Relaxed structures: CoFe

Films of CoFe with (110) faces were cut to different thicknesses. Each has the bulk's composition, and bare surfaces. The in-plane lattice was held at the bulk's, and all atoms relaxed.

The (110) surface of CoFe (Pm-3m), 15.8 Å film, spin-polarized, relaxed in PBEsol (VASP):
16
Lattice="2.799 0 0 0 3.9584 0 0 0 26.8545" pbc="T T F"
Fe 0 1.979 6.468
Co 1.4 0 6.613
Fe 0 0 8.47
Co 1.4 1.979 8.474
Co 1.4 0 10.463
Fe 0 1.979 10.457
Fe 0 0 12.438
Co 1.4 1.979 12.437
Co 1.4 0 14.418
Fe 0 1.979 14.416
Fe 0 0 16.398
Co 1.4 1.979 16.392
Co 1.4 0 18.38
Fe 0 1.979 18.384
Co 1.4 1.979 20.242
Fe 0 0 20.386
